Relaxed structures: Zr6Al2P

In Zr6Al2P, a fraction x of the Al atoms was replaced by Ga. Every composition used one cell of 9 atoms with 2 of these sites, and the atoms and the lattice relaxed.

Zr6Al2P (P-62m), relaxed in PBEsol (our DFT code):
{"group": "P-62m", "cell": {"a": 7.493, "c": 3.676}, "sites": [["Al", "2c", "1/3", "2/3", 0], ["P", "1b", 0, 0, 0.5], ["Zr", "3f", 0, 0.7463, 0], ["Zr", "3g", 0, 0.3922, 0.5]]}

Zr6Al2P (P-62m), relaxed in N12 (VASP):
{"group": "P-62m", "cell": {"a": 7.543, "c": 3.641}, "sites": [["Al", "2c", "1/3", "2/3", 0], ["P", "1b", 0, 0, 0.5], ["Zr", "3f", 0, 0.7491, 0], ["Zr", "3g", 0, 0.3919, 0.5]]}

Zr6Al2P (P-62m), relaxed in HSE06 (our DFT code):
{"group": "P-62m", "cell": {"a": 7.635, "c": 3.618}, "sites": [["Al", "2c", "1/3", "2/3", 0], ["P", "1b", 0, 0, 0.5], ["Zr", "3f", 0, 0.7467, 0], ["Zr", "3g", 0, 0.3955, 0.5]]}

Zr6Al2P (P-62m), relaxed in HISS (our DFT code):
{"group": "P-62m", "cell": {"a": 7.65, "c": 3.598}, "sites": [["Al", "2c", "1/3", "2/3", 0], ["P", "1b", 0, 0, 0.5], ["Zr", "3f", 0, 0.747, 0], ["Zr", "3g", 0, 0.3967, 0.5]]}

Zr6AlGaP (P-6), relaxed in PBEsol (our DFT code):
{"group": "P-6", "cell": {"a": 7.436, "c": 3.691}, "sites": [["Al", "1c", "1/3", "2/3", 0], ["Ga", "1e", "2/3", "1/3", 0], ["P", "1b", 0, 0, 0.5], ["Zr", "3j", 0.2552, 0.2527, 0], ["Zr", "3k", 0.3959, 0.004, 0.5]]}

Zr6AlGaP (P-6), relaxed in N12 (VASP):
{"group": "P-6", "cell": {"a": 7.451, "c": 3.676}, "sites": [["Al", "1c", "1/3", "2/3", 0], ["Ga", "1e", "2/3", "1/3", 0], ["P", "1b", 0, 0, 0.5], ["Zr", "3j", 0.2522, 0.2506, 0], ["Zr", "3k", 0.3969, 0.0056, 0.5]]}

Zr6AlGaP (P-6), relaxed in HSE06 (our DFT code):
{"group": "P-6", "cell": {"a": 7.511, "c": 3.702}, "sites": [["Al", "1c", "1/3", "2/3", 0], ["Ga", "1e", "2/3", "1/3", 0], ["P", "1b", 0, 0, 0.5], ["Zr", "3j", 0.2547, 0.2527, 0], ["Zr", "3k", 0.3971, 0.0033, 0.5]]}

Zr6AlGaP (P-6), relaxed in HISS (our DFT code):
{"group": "P-6", "cell": {"a": 7.585, "c": 3.624}, "sites": [["Al", "1c", "1/3", "2/3", 0], ["Ga", "1e", "2/3", "1/3", 0], ["P", "1b", 0, 0, 0.5], ["Zr", "3j", 0.2536, 0.252, 0], ["Zr", "3k", 0.3986, 0.0034, 0.5]]}

Zr6Ga2P (P-62m), relaxed in PBEsol (our DFT code):
{"group": "P-62m", "cell": {"a": 7.38, "c": 3.706}, "sites": [["Ga", "2c", "1/3", "2/3", 0], ["P", "1b", 0, 0, 0.5], ["Zr", "3f", 0, 0.7456, 0], ["Zr", "3g", 0, 0.3951, 0.5]]}

Zr6Ga2P (P-62m), relaxed in N12 (VASP):
{"group": "P-62m", "cell": {"a": 7.388, "c": 3.686}, "sites": [["Ga", "2c", "1/3", "2/3", 0], ["P", "1b", 0, 0, 0.5], ["Zr", "3f", 0, 0.7476, 0], ["Zr", "3g", 0, 0.3957, 0.5]]}

Zr6Ga2P (P-62m), relaxed in HSE06 (our DFT code):
{"group": "P-62m", "cell": {"a": 7.454, "c": 3.722}, "sites": [["Ga", "2c", "1/3", "2/3", 0], ["P", "1b", 0, 0, 0.5], ["Zr", "3f", 0, 0.7463, 0], ["Zr", "3g", 0, 0.396, 0.5]]}

Zr6Ga2P (P-62m), relaxed in HISS (our DFT code):
{"group": "P-62m", "cell": {"a": 7.456, "c": 3.708}, "sites": [["Ga", "2c", "1/3", "2/3", 0], ["P", "1b", 0, 0, 0.5], ["Zr", "3f", 0, 0.7471, 0], ["Zr", "3g", 0, 0.397, 0.5]]}
